Relaxed structures: SrZrGeO5

One point defect at a time was put into SrZrGeO5: O vacancy (site 1 of 3); Sr vacancy; Li interstitial. The perfect cell has 32 atoms. Its lattice was held, and the atoms relaxed.

SrZrGeO5 (C2/c), relaxed in r2SCAN:
{"group": "C2/c", "cell": {"a": 6.986, "b": 9.364, "c": 7.526, "beta": 113.27}, "sites": [["Ge", "4e", 0, 0.3178, 0.25], ["O", "4e", 0, 0.0754, 0.75], ["O", "8f", 0.1017, 0.2104, 0.1155], ["O", "8f", 0.184, 0.4344, 0.4128], ["Sr", "4e", 0, 0.3311, 0.75], ["Zr", "4a", 0, 0, 0]]}

SrZrGeO5 (C2/c), relaxed in PBEsol:
{"group": "C2/c", "cell": {"a": 6.968, "b": 9.33, "c": 7.513, "beta": 113.35}, "sites": [["Ge", "4e", 0, 0.3182, 0.25], ["O", "4e", 0, 0.0758, 0.75], ["O", "8f", 0.1024, 0.2105, 0.1142], ["O", "8f", 0.1845, 0.4361, 0.414], ["Sr", "4e", 0, 0.3304, 0.75], ["Zr", "4a", 0, 0, 0]]}

A neutral O vacancy (site 1 of 3) in SrZrGeO5 (C2/c), 32-atom cell, relaxed in r2SCAN:
31
Lattice="-6.9856 0 -0.0192 0.5009 -4.6822 6.9154 0.5009 4.6822 6.9154" pbc="T T T"
O -0.657 -0.7 1.735
O -3.431 -0.592 2.818
Zr -1.495 0.013 3.435
O -6.532 0.626 4.037
O -1.15 -1.97 4.228
O -4.612 2.71 4.244
Ge -2.244 -2.964 5.179
Sr -5.737 -1.587 5.17
O -2.244 0.689 5.179
Ge -5.737 1.712 5.17
Sr -2.244 3.089 5.179
O -3.338 -1.97 6.131
O 0.124 2.71 6.114
O -1.397 -4.073 6.259
O -4.941 0.626 6.302
Zr -2.993 0.013 6.924
O -1.057 -0.592 7.541
O -4.542 4.047 7.493
O -6.138 -2.711 7.611
O -2.624 1.964 7.737
Sr -3.77 -3.099 8.62
Ge -0.235 -1.709 8.626
O -3.831 -0.7 8.623
Ge -3.752 2.974 8.648
Sr -0.217 1.583 8.655
O -1.363 -2.719 9.538
O -4.834 1.971 9.643
O 0.555 -0.636 9.781
Zr -4.479 -0.011 10.395
O -2.59 0.609 11.015
Zr 0.993 -0.011 13.794

A neutral O vacancy (site 1 of 3) in SrZrGeO5 (C2/c), 32-atom cell, relaxed in PBEsol:
31
Lattice="-6.9682 0 -0.0129 0.4935 -4.6648 6.8986 0.4935 4.6648 6.8986" pbc="T T T"
O -0.573 -0.693 1.768
O -3.411 -0.562 2.776
Zr -1.508 0.026 3.43
O -6.532 0.618 4.037
O -1.149 -1.961 4.202
O -4.587 2.708 4.23
Ge -2.243 -2.955 5.169
Sr -5.727 -1.577 5.163
O -2.243 0.688 5.169
Ge -5.727 1.711 5.163
Sr -2.243 3.072 5.169
O -3.337 -1.961 6.136
O 0.101 2.708 6.108
O -1.4 -4.082 6.251
O -4.922 0.618 6.289
Zr -2.978 0.026 6.909
Zr 0.459 4.628 6.893
O -4.52 4.043 7.411
O -6.126 -2.702 7.565
O -1.075 -0.562 7.563
O -2.601 1.949 7.718
Sr -3.758 -3.092 8.543
Ge -0.226 -1.703 8.625
O -3.913 -0.693 8.57
Ge -3.766 2.962 8.611
Sr -0.235 1.573 8.694
O -1.391 -2.716 9.519
O -4.835 1.963 9.659
O 0.527 -0.622 9.826
Zr -4.451 -0.037 10.344
O -2.592 0.583 10.986

A neutral Sr vacancy in SrZrGeO5 (C2/c), 32-atom cell, spin-polarized, relaxed in r2SCAN:
31
Lattice="-6.9856 0 -0.0192 0.5009 -4.6822 6.9154 0.5009 4.6822 6.9154" pbc="T T T"
O -0.957 -0.708 1.656
O -3.159 -0.674 2.567
Zr -1.25 -0.072 3.599
O -6.415 0.741 3.925
O -1.167 -2.024 4.192
O -4.597 2.79 4.295
Ge -2.244 -2.98 5.179
O -2.244 0.587 5.179
Ge -5.737 1.775 5.17
Sr -2.244 3.065 5.179
O 0.109 2.79 6.063
O -3.321 -2.024 6.167
O -1.457 -4.096 6.29
O -5.059 0.741 6.414
Zr 0.491 -4.538 6.831
Zr -3.238 -0.072 6.759
O -2.638 1.949 7.51
O -4.655 4.098 7.601
O -1.329 -0.674 7.792
O -6.174 -2.777 7.876
Sr -0.234 1.546 8.508
Ge -3.695 2.927 8.501
O -3.531 -0.708 8.702
Sr -3.753 -3.137 8.766
Ge -0.292 -1.755 8.773
O -4.798 1.905 9.379
O 0.668 -0.584 9.673
O -1.349 -2.733 9.764
Zr -4.478 0.144 10.444
O -2.53 0.586 10.984
O -5.236 0.816 12.085

A neutral Sr vacancy in SrZrGeO5 (C2/c), 32-atom cell, spin-polarized, relaxed in PBEsol:
31
Lattice="-6.9682 0 -0.0129 0.4935 -4.6648 6.8986 0.4935 4.6648 6.8986" pbc="T T T"
O -0.955 -0.695 1.647
O -3.16 -0.65 2.572
Zr -1.252 -0.07 3.58
O -6.401 0.73 3.906
O -1.167 -2.02 4.163
O -4.579 2.775 4.278
Ge -2.243 -2.971 5.169
O -2.243 0.579 5.169
Ge -5.727 1.764 5.163
Sr -2.243 3.043 5.169
O 0.093 2.775 6.06
O -3.319 -2.02 6.175
O -1.459 -4.1 6.28
O -5.054 0.73 6.419
Zr 0.48 -4.534 6.821
Zr -3.234 -0.07 6.759
O -2.623 1.944 7.488
O -4.65 4.094 7.58
O -1.326 -0.65 7.766
O -6.156 -2.766 7.853
Sr -0.234 1.558 8.492
Ge -3.692 2.915 8.486
Sr -3.758 -3.107 8.745
O -3.532 -0.695 8.691
Ge -0.3 -1.75 8.751
O -4.805 1.899 9.371
O -1.37 -2.721 9.749
O 0.657 -0.571 9.657
Zr -4.472 0.131 10.416
O -2.533 0.565 10.957
O -5.234 0.804 12.061

A neutral Li interstitial in SrZrGeO5 (C2/c), 32-atom cell, relaxed in r2SCAN:
33
Lattice="-6.9856 0 -0.0192 0.5009 -4.6822 6.9154 0.5009 4.6822 6.9154" pbc="T T T"
O -0.694 -0.558 1.768
O -3.448 -0.625 2.936
Zr -1.462 0.072 3.506
O -6.492 0.741 4.045
O -1.031 -1.869 4.292
O -4.579 2.795 4.344
Sr -5.498 -1.483 4.848
Ge -2.157 -2.888 5.217
O -2.221 0.815 5.208
Ge -5.726 1.78 5.261
Sr -2.233 3.198 5.32
O -3.291 -1.872 6.113
O 0.165 2.815 6.201
O -1.391 -3.992 6.349
O -4.94 0.593 6.345
Zr -6.425 -4.559 6.917
Zr -2.851 0.056 6.919
O -4.464 4.183 7.522
O -0.983 -0.491 7.6
O -6.074 -2.554 7.733
O -2.581 2.041 7.708
Li -5.418 -0.542 7.766
O -3.77 -0.65 8.608
Ge -3.717 3.027 8.625
Ge -0.316 -1.689 8.736
Sr -3.777 -3.077 8.796
Sr -0.317 1.719 8.818
O -4.843 1.985 9.509
O -1.443 -2.644 9.67
O 0.656 -0.525 9.682
Zr -4.401 0.046 10.432
O -2.45 0.711 10.964
O -5.197 0.826 12.081

A neutral Li interstitial in SrZrGeO5 (C2/c), 32-atom cell, relaxed in PBEsol:
33
Lattice="-6.9682 0 -0.0129 0.4935 -4.6648 6.8986 0.4935 4.6648 6.8986" pbc="T T T"
O -0.703 -0.554 1.761
O -3.444 -0.607 2.951
Zr -1.463 0.069 3.501
O -6.48 0.723 4.026
O -1.022 -1.867 4.26
O -4.561 2.787 4.325
Sr -5.487 -1.482 4.84
Ge -2.156 -2.879 5.204
O -2.205 0.816 5.203
Ge -5.717 1.771 5.253
Sr -2.23 3.181 5.309
O -3.298 -1.859 6.104
O 0.15 2.808 6.2
O -1.391 -3.994 6.343
O -4.921 0.572 6.333
Zr -6.413 -4.538 6.907
Zr -2.851 0.056 6.905
O -4.464 4.189 7.507
O -0.986 -0.473 7.573
O -6.054 -2.548 7.712
O -2.571 2.035 7.681
Li -5.412 -0.544 7.757
O -3.76 -0.651 8.595
Ge -3.715 3.019 8.61
Ge -0.331 -1.687 8.717
Sr -3.783 -3.06 8.791
Sr -0.318 1.719 8.787
O -4.849 1.976 9.502
O -1.467 -2.635 9.67
O 0.651 -0.51 9.661
Zr -4.401 0.045 10.411
O -2.461 0.689 10.934
O -5.2 0.827 12.055
